Relaxed structures: MgCd2Se3

Films of MgCd2Se3 with (10-10) faces were cut to different thicknesses. Each has the bulk's composition, and bare surfaces. The in-plane lattice was held at the bulk's, and all atoms relaxed.

The (10-10) surface of MgCd2Se3 (P63mc), 3.8 Å film, relaxed in PBE (VASP):
12
Lattice="4.3436 0 0 0 21.1892 0 0 0 14.2539" pbc="T T F"
Se 2.172 5.994 6.109
Se 2.172 13.043 6.162
Se 2.172 20.223 6.34
Cd 0 7.238 6.897
Cd 0 14.275 6.947
Mg 0 0.16 7.022
Mg 2.172 10.755 7.232
Cd 2.172 3.681 7.307
Cd 2.172 17.832 7.357
Se 0 9.629 7.914
Se 0 2.449 8.092
Se 0 16.589 8.145

The (10-10) surface of MgCd2Se3 (P63mc), 7.5 Å film, relaxed in PBE (VASP):
24
Lattice="4.3436 0 0 0 21.1892 0 0 0 18.0156" pbc="T T F"
Se 2.172 6.216 6.192
Se 2.172 13.121 6.206
Se 2.172 20.398 6.323
Cd 2.172 3.826 7.123
Mg 2.172 10.858 7.247
Cd 2.172 17.98 7.151
Cd 0 13.889 7.502
Mg 0 21.041 7.542
Cd 0 6.915 7.555
Se 0 2.502 7.848
Se 0 16.641 7.848
Se 0 9.672 7.924
Se 0 20.266 10.092
Se 0 6.046 10.168
Se 0 13.097 10.167
Cd 0 3.295 10.514
Mg 0 10.447 10.474
Cd 0 17.51 10.46
Mg 2.172 0.263 10.769
Cd 2.172 7.385 10.864
Cd 2.172 14.421 10.892
Se 2.172 9.803 11.692
Se 2.172 2.526 11.809
Se 2.172 16.81 11.824

The (10-10) surface of MgCd2Se3 (P63mc), 11.3 Å film, relaxed in PBE (VASP):
36
Lattice="4.3436 0 0 0 21.1892 0 0 0 21.7773" pbc="T T F"
Se 2.172 6.293 6.192
Se 2.172 13.181 6.214
Se 2.172 20.468 6.39
Cd 2.172 3.888 7.066
Cd 2.172 18.027 7.116
Mg 2.172 10.911 7.22
Cd 0 13.907 7.544
Cd 0 6.974 7.573
Mg 0 21.075 7.642
Se 0 2.551 7.766
Se 0 16.667 7.775
Se 0 9.718 7.902
Se 0 6.101 10.162
Se 0 13.079 10.17
Se 0 20.287 10.173
Cd 0 17.579 10.327
Cd 0 3.408 10.351
Mg 0 10.474 10.416
Cd 2.172 14.002 11.427
Mg 2.172 21.069 11.361
Cd 2.172 6.984 11.45
Se 2.172 2.485 11.607
Se 2.172 9.692 11.604
Se 2.172 16.696 11.615
Se 2.172 20.313 13.875
Se 2.172 6.072 14.002
Se 2.172 13.145 14.011
Mg 2.172 10.48 14.135
Cd 2.172 3.312 14.233
Cd 2.172 17.568 14.205
Mg 0 0.317 14.557
Cd 0 7.432 14.661
Cd 0 14.482 14.711
Se 0 9.873 15.387
Se 0 2.586 15.563
Se 0 16.888 15.585
